Relaxed structures from a DFT study of interstitial F in SiC (F-43m)

They can include metastable forms, forms that only their symmetry keeps from distorting, and reference structures, such as a clean host or a free molecule. Many lattices were held, and may come from another functional.

A supercell with the defect (32 C, 1 F and 32 Si atoms, charge -1), relaxed in r2SCAN:
65
Lattice="0 8.7081 0 -8.7081 0 0 0 0 8.7081" pbc="T T T"
Si -6.525 2.183 0.005
Si -2.199 2.18 0.001
Si -4.351 4.357 -0.001
Si -0.001 4.377 0.001
Si -6.528 6.509 0.001
Si -2.178 6.53 -0.001
Si -4.331 8.707 0.001
Si -0.004 8.704 0.004
C -3.266 1.088 1.106
C -5.433 3.275 1.1
C -1.089 3.265 1.089
C -7.62 5.442 1.106
C -3.266 5.442 1.092
C -5.444 7.619 1.089
C -1.1 7.608 1.1
C -7.621 1.088 1.19
Si -2.178 0.001 2.178
Si -4.351 2.178 2.179
Si -0.001 2.18 2.199
Si -6.53 4.357 2.178
Si -2.175 4.354 2.175
Si -4.354 6.533 2.175
Si 0.001 6.53 2.178
Si -6.528 8.707 2.199
C -5.427 1.088 3.267
C -1.106 1.088 3.267
C -7.621 3.281 3.266
C -3.266 3.267 3.267
C -5.441 5.442 3.267
C -1.092 5.442 3.266
C -7.62 7.602 3.267
C -3.266 7.616 3.266
Si -6.528 2.18 4.331
Si -0.001 8.707 4.331
Si -4.351 0.001 4.351
Si -2.178 2.178 4.351
Si -4.354 4.354 4.354
Si 0.001 4.357 4.351
Si -6.53 6.53 4.351
Si -2.175 6.533 4.354
C -7.621 1.088 5.343
C -3.267 1.088 5.427
C -5.444 3.264 5.444
C -1.1 3.275 5.433
C -7.621 5.442 5.427
C -3.266 5.442 5.441
C -5.433 7.608 5.433
C -1.089 7.619 5.444
Si -4.331 2.18 6.528
Si -0.005 2.183 6.525
Si -6.528 4.377 6.528
Si -2.178 4.357 6.53
Si -4.351 6.53 6.53
Si -0.001 6.509 6.528
Si -6.525 8.704 6.525
Si -2.199 8.707 6.528
F -7.62 1.088 7.62
C -5.343 1.088 7.621
C -1.19 1.088 7.62
C -3.266 3.281 7.621
C -7.621 3.365 7.621
C -5.427 5.442 7.621
C -1.106 5.442 7.621
C -7.62 7.518 7.62
C -3.266 7.602 7.621

A supercell with the defect (108 C, 1 F and 108 Si atoms, charge -1), relaxed in r2SCAN:
217
Lattice="0 13.0622 0 -13.0622 0 0 0 0 13.0622" pbc="T T T"
Si -10.88 2.182 0.005
Si -6.53 2.179 0.002
Si -2.202 2.179 0.002
Si -8.705 4.358 0.002
Si -4.358 4.36 0
Si -0.002 4.379 0.002
Si -10.883 6.533 0.002
Si -6.529 6.533 0.001
Si -2.183 6.535 0
Si -8.702 8.704 0
Si -4.355 8.707 0.001
Si -0.002 8.707 0.002
Si -10.883 10.86 0.002
Si -6.527 10.879 0
Si -2.18 10.882 0.002
Si -8.683 13.06 0.002
Si -4.355 13.06 0.002
Si -0.005 13.058 0.005
C -7.607 1.089 1.101
C -3.279 1.088 1.101
C -9.784 3.278 1.101
C -5.442 3.269 1.092
C -1.09 3.267 1.09
C -7.615 5.447 1.091
C -3.268 5.445 1.091
C -11.974 5.456 1.101
C -9.793 7.62 1.092
C -5.443 7.62 1.091
C -1.092 7.619 1.092
C -11.974 9.784 1.101
C -7.617 9.794 1.091
C -3.27 9.792 1.091
C -9.796 11.973 1.09
C -5.443 11.97 1.092
C -1.101 11.962 1.101
C -11.974 1.088 1.192
Si -6.527 0 2.183
Si -8.705 2.179 2.18
Si -4.358 2.177 2.183
Si -0.002 2.179 2.202
Si -10.883 4.358 2.18
Si -6.531 4.356 2.179
Si -2.176 4.353 2.176
Si -8.706 6.532 2.179
Si -4.354 6.532 2.178
Si 0 6.535 2.183
Si -10.885 8.704 2.183
Si -6.531 8.708 2.178
Si -2.178 8.708 2.178
Si -8.709 10.887 2.176
Si -4.354 10.884 2.178
Si -0.001 10.882 2.18
Si -10.883 13.06 2.202
Si -2.18 13.061 2.18
C -9.784 1.088 3.279
C -5.443 1.088 3.272
C -1.101 1.088 3.279
C -11.974 3.278 3.279
C -7.615 3.268 3.27
C -3.268 3.268 3.268
C -9.794 5.447 3.27
C -5.443 5.444 3.267
C -1.091 5.445 3.268
C -11.974 7.62 3.272
C -7.618 7.62 3.267
C -3.267 7.619 3.267
C -9.794 9.794 3.268
C -5.443 9.795 3.267
C -1.091 9.792 3.27
C -11.974 11.961 3.279
C -7.617 11.971 3.268
C -3.27 11.971 3.27
Si -8.702 0 4.358
Si -4.355 -0.001 4.356
Si -10.883 2.179 4.355
Si -6.529 2.178 4.356
Si -2.183 2.177 4.358
Si -8.706 4.356 4.354
Si -4.354 4.356 4.354
Si 0 4.36 4.358
Si -10.884 6.533 4.356
Si -6.531 6.532 4.354
Si -2.178 6.532 4.354
Si -8.707 8.708 4.354
Si -4.354 8.708 4.354
Si -0.001 8.707 4.356
Si -10.885 10.879 4.358
Si -6.531 10.884 4.354
Si -2.178 10.884 4.354
Si -0.002 13.06 4.355
C -11.974 1.088 5.443
C -7.613 1.088 5.443
C -3.272 1.088 5.443
C -9.793 3.269 5.443
C -5.443 3.268 5.443
C -1.092 3.269 5.442
C -11.974 5.449 5.443
C -7.618 5.444 5.443
C -3.267 5.444 5.443
C -9.794 7.619 5.443
C -5.443 7.62 5.443
C -1.091 7.62 5.443
C -11.974 9.79 5.443
C -7.618 9.795 5.443
C -3.267 9.795 5.443
C -9.793 11.97 5.442
C -5.443 11.971 5.443
C -1.092 11.97 5.443
Si -6.529 -0.001 6.529
Si -2.183 0 6.527
Si -8.702 2.177 6.527
Si -4.356 2.178 6.529
Si -0.002 2.179 6.53
Si -10.885 4.36 6.527
Si -6.531 4.356 6.531
Si -2.179 4.356 6.531
Si -8.707 6.532 6.531
Si -4.354 6.532 6.531
Si -0.001 6.533 6.529
Si -10.884 8.707 6.529
Si -6.531 8.708 6.531
Si -2.178 8.708 6.531
Si -8.706 10.884 6.531
Si -4.354 10.884 6.531
Si 0 10.879 6.527
Si -10.883 13.06 6.53
C -9.784 1.088 7.607
C -5.443 1.088 7.613
C -1.101 1.089 7.607
C -11.974 3.278 7.607
C -7.617 3.268 7.617
C -3.27 3.268 7.615
C -9.794 5.445 7.617
C -5.443 5.444 7.618
C -1.091 5.447 7.615
C -11.974 7.619 7.613
C -7.618 7.619 7.618
C -3.267 7.62 7.618
C -9.794 9.792 7.615
C -5.443 9.795 7.618
C -1.091 9.794 7.617
C -11.974 11.961 7.607
C -7.615 11.971 7.615
C -3.268 11.971 7.617
Si -4.358 0 8.702
Si -10.883 2.179 8.683
Si -6.527 2.177 8.702
Si -2.18 2.179 8.705
Si -8.71 4.353 8.71
Si -4.354 4.356 8.706
Si -0.002 4.358 8.705
Si -10.885 6.535 8.702
Si -6.531 6.532 8.707
Si -2.179 6.532 8.706
Si -8.706 8.708 8.706
Si -4.354 8.708 8.707
Si 0 8.704 8.702
Si -10.883 10.882 8.705
Si -6.531 10.884 8.706
Si -2.176 10.887 8.709
Si -8.705 13.06 8.705
Si -0.002 13.06 8.683
C -11.974 1.088 9.693
C -7.607 1.088 9.784
C -3.279 1.088 9.784
C -9.796 3.266 9.796
C -5.443 3.269 9.793
C -1.101 3.278 9.784
C -7.617 5.445 9.794
C -3.27 5.447 9.794
C -11.974 5.455 9.784
C -9.793 7.619 9.793
C -5.443 7.619 9.794
C -1.092 7.62 9.793
C -11.974 9.783 9.784
C -7.615 9.792 9.794
C -3.268 9.794 9.794
C -9.784 11.961 9.784
C -5.442 11.97 9.793
C -1.09 11.973 9.796
Si -8.683 2.179 10.883
Si -4.355 2.179 10.883
Si -0.005 2.182 10.88
Si -10.883 4.379 10.883
Si -6.527 4.36 10.885
Si -2.18 4.358 10.883
Si -8.702 6.535 10.885
Si -4.356 6.533 10.884
Si -0.002 6.533 10.883
Si -10.883 8.707 10.883
Si -6.529 8.707 10.884
Si -2.183 8.704 10.885
Si -8.705 10.882 10.883
Si -4.358 10.879 10.885
Si -0.002 10.86 10.883
Si -10.88 13.057 10.88
Si -6.53 13.06 10.883
Si -2.202 13.06 10.883
F -11.974 1.088 11.974
C -9.693 1.088 11.974
C -5.443 1.088 11.974
C -1.192 1.088 11.974
C -7.607 3.278 11.974
C -3.279 3.278 11.974
C -11.974 3.369 11.974
C -5.443 5.449 11.974
C -9.784 5.455 11.974
C -1.101 5.456 11.974
C -11.974 7.619 11.974
C -7.613 7.619 11.974
C -3.272 7.62 11.974
C -9.784 9.783 11.974
C -5.443 9.79 11.974
C -1.101 9.784 11.974
C -11.974 11.87 11.974
C -7.607 11.961 11.974
C -3.279 11.961 11.974

A supercell with the defect (32 C, 1 F and 32 Si atoms, charge -1), relaxed in HSE06 with r2SCAN's correction to the forces for the k-mesh:
65
Lattice="0 8.6873 0 -8.6873 0 0 0 0 8.6873" pbc="T T T"
Si -6.509 2.178 0.004
Si -2.193 2.175 0.002
Si -4.341 4.347 0
Si -0.002 4.367 0.002
Si -6.512 6.494 0.002
Si -2.173 6.514 0
Si -4.32 8.686 0.002
Si -0.004 8.683 0.004
C -3.259 1.085 1.104
C -5.42 3.267 1.097
C -1.087 3.257 1.087
C -7.602 5.429 1.104
C -3.259 5.429 1.089
C -5.43 7.6 1.087
C -1.097 7.59 1.097
C -7.602 1.085 1.186
Si -2.173 0 2.173
Si -4.341 2.173 2.173
Si -0.001 2.175 2.194
Si -6.514 4.347 2.173
Si -2.17 4.344 2.17
Si -4.344 6.517 2.17
Si 0 6.514 2.173
Si -6.512 8.686 2.194
C -5.414 1.085 3.259
C -1.104 1.085 3.259
C -7.602 3.273 3.259
C -3.259 3.259 3.259
C -5.428 5.429 3.259
C -1.089 5.429 3.259
C -7.602 7.584 3.259
C -3.259 7.598 3.259
Si -4.341 0 4.341
Si -6.512 2.175 4.32
Si -2.173 2.173 4.341
Si -4.344 4.344 4.344
Si 0 4.347 4.341
Si -6.514 6.514 4.341
Si -2.17 6.517 4.344
Si -0.002 8.686 4.32
C -7.602 1.085 5.331
C -3.259 1.085 5.414
C -5.431 3.257 5.431
C -1.097 3.267 5.42
C -7.602 5.429 5.414
C -3.259 5.429 5.428
C -5.42 7.59 5.42
C -1.087 7.6 5.431
Si -4.32 2.175 6.512
Si -0.004 2.178 6.509
Si -2.173 4.347 6.514
Si -6.512 4.367 6.512
Si -4.341 6.514 6.514
Si -0.001 6.494 6.512
Si -6.509 8.683 6.509
Si -2.193 8.686 6.512
F -7.601 1.087 7.601
C -5.331 1.085 7.603
C -1.186 1.085 7.602
C -3.259 3.273 7.603
C -7.602 3.356 7.602
C -5.414 5.429 7.603
C -1.104 5.429 7.602
C -7.602 7.501 7.602
C -3.259 7.584 7.602

A supercell with the defect (32 C, 1 F and 32 Si atoms, charge -1), relaxed in PBEsol with r2SCAN's correction to the forces for the k-mesh:
65
Lattice="0 8.7165 0 -8.7165 0 0 0 0 8.7165" pbc="T T T"
Si -6.528 2.189 0.008
Si -2.201 2.183 0.002
Si -4.355 4.362 0
Si -0.002 4.382 0.002
Si -6.534 6.515 0.002
Si -2.181 6.536 -0.001
Si -4.334 8.715 0.002
Si -0.008 8.709 0.008
C -3.27 1.089 1.108
C -5.437 3.279 1.103
C -1.091 3.268 1.091
C -7.628 5.447 1.108
C -3.27 5.447 1.093
C -5.449 7.626 1.091
C -1.102 7.614 1.102
C -7.628 1.088 1.19
Si -2.181 0.001 2.181
Si -4.354 2.18 2.181
Si -0.002 2.183 2.201
Si -6.536 4.362 2.181
Si -2.177 4.358 2.178
Si -4.358 6.539 2.178
Si 0.001 6.535 2.181
Si -6.533 8.715 2.201
C -5.432 1.088 3.27
C -1.108 1.089 3.27
C -7.628 3.285 3.27
C -3.27 3.27 3.27
C -5.446 5.447 3.27
C -1.093 5.447 3.27
C -7.628 7.609 3.27
C -3.27 7.623 3.27
Si -6.534 2.183 4.334
Si -0.002 8.715 4.334
Si -4.355 0 4.355
Si -2.181 2.18 4.355
Si -4.358 4.358 4.358
Si 0 4.362 4.355
Si -6.536 6.535 4.355
Si -2.177 6.539 4.358
C -7.628 1.089 5.349
C -3.27 1.088 5.432
C -5.449 3.268 5.449
C -1.102 3.279 5.437
C -7.628 5.447 5.432
C -3.27 5.447 5.446
C -5.437 7.614 5.437
C -1.091 7.626 5.449
Si -4.334 2.183 6.534
Si -0.008 2.189 6.528
Si -6.534 4.382 6.534
Si -2.181 4.362 6.536
Si -4.354 6.535 6.536
Si -0.002 6.515 6.534
Si -6.528 8.709 6.528
Si -2.201 8.715 6.534
F -7.627 1.09 7.627
C -5.349 1.088 7.628
C -1.19 1.089 7.628
C -3.27 3.285 7.628
C -7.628 3.367 7.628
C -5.432 5.447 7.628
C -1.108 5.447 7.628
C -7.628 7.526 7.628
C -3.27 7.609 7.628
